Relaxed structures: MgCd3Zn2S6

One point defect at a time was put into MgCd3Zn2S6: Cd vacancy (site 3 of 3); S-on-Cd antisite (site 3 of 3). The perfect cell has 24 atoms. Its lattice was held, and the atoms relaxed.

MgCd3Zn2S6 (P1), relaxed in PBE (VASP):
24
Lattice="-0.0003 -4.0415 6.6146 0.0003 -4.0415 -6.6146 10.5501 2.0207 -0.0004" pbc="T T T"
S 2.268 -4.042 -5.679
Zn 2.399 -4.043 -3.306
Cd 9.428 -4.041 -3.291
Zn 5.785 -2.02 -3.31
S 4.677 -4.041 -2.591
S 1.348 -6.063 -2.484
S 1.348 -2.022 -2.484
S 8.033 -2.02 -2.546
Mg 1.244 -6.062 0.004
Cd 8.174 -6.062 0.001
Cd 4.631 -4.041 -0.019
Mg 1.244 -2.021 0.004
Cd 8.174 -2.02 0.001
Cd 4.631 0.001 -0.019
S 9.488 -4.041 0.769
S 9.488 0 0.769
S 2.268 -4.042 0.936
S 5.826 -6.062 0.95
S 5.826 -2.02 0.95
Zn 2.398 -4.043 3.309
Cd 9.427 -4.041 3.324
Zn 5.785 -2.02 3.305
S 4.677 -4.041 4.024
S 8.033 -2.02 4.068

A neutral Cd vacancy (site 3 of 3) in MgCd3Zn2S6 (P1), 24-atom cell, spin-polarized, relaxed in PBE (VASP):
23
Lattice="-0.0003 -4.0415 6.6146 0.0003 -4.0415 -6.6146 10.5501 2.0207 -0.0004" pbc="T T T"
S 2.249 -4.039 -5.691
Zn 2.424 -4.04 -3.32
Cd 9.432 -4.041 -3.289
Zn 5.791 -2.004 -3.331
S 4.716 -4.044 -2.737
S 1.357 -6.054 -2.494
S 1.367 -2.026 -2.485
S 8.039 -2.013 -2.533
Mg 1.302 -6.024 -0.001
Cd 8.105 -6.045 0.047
Mg 1.281 -2.05 0.009
Cd 8.069 -2.042 0.045
Cd 4.656 0 0.046
S 9.502 -4.026 0.758
S 9.464 -0.016 0.757
S 5.75 -5.966 0.947
S 2.341 -4.034 0.96
S 5.721 -2.129 0.953
Zn 2.428 -4.039 3.287
Cd 9.452 -4.041 3.326
Zn 5.793 -2.043 3.291
S 4.691 -4.044 4.076
S 8.041 -2.028 4.085

A neutral S-on-Cd antisite (site 3 of 3) in MgCd3Zn2S6 (P1), 24-atom cell, spin-polarized, relaxed in PBE (VASP):
24
Lattice="-0.0003 -4.0415 6.6146 0.0003 -4.0415 -6.6146 10.5501 2.0207 -0.0004" pbc="T T T"
S 2.255 -4.042 -5.688
Zn 2.223 -4.044 -3.352
Cd 9.419 -4.044 -3.278
Zn 5.884 -1.833 -3.346
S 4.675 -4.039 -2.784
S 8.054 -2.013 -2.486
S 1.338 -6.054 -2.436
S 1.358 -2.029 -2.428
S 4.587 -4.049 -0.741
Cd 8.14 -6.053 0.084
Mg 1.267 -6.011 0.062
Mg 1.265 -2.072 0.069
Cd 8.141 -2.028 0.085
Cd 4.686 -0.004 0.119
S 9.497 -4.042 0.809
S 9.484 0.002 0.794
S 5.797 -5.996 0.981
S 2.289 -4.042 1.024
S 5.794 -2.099 0.973
Zn 2.405 -4.039 3.333
Zn 5.878 -2.201 3.264
Cd 9.45 -4.033 3.36
S 4.67 -4.038 4.14
S 8.048 -2.024 4.129
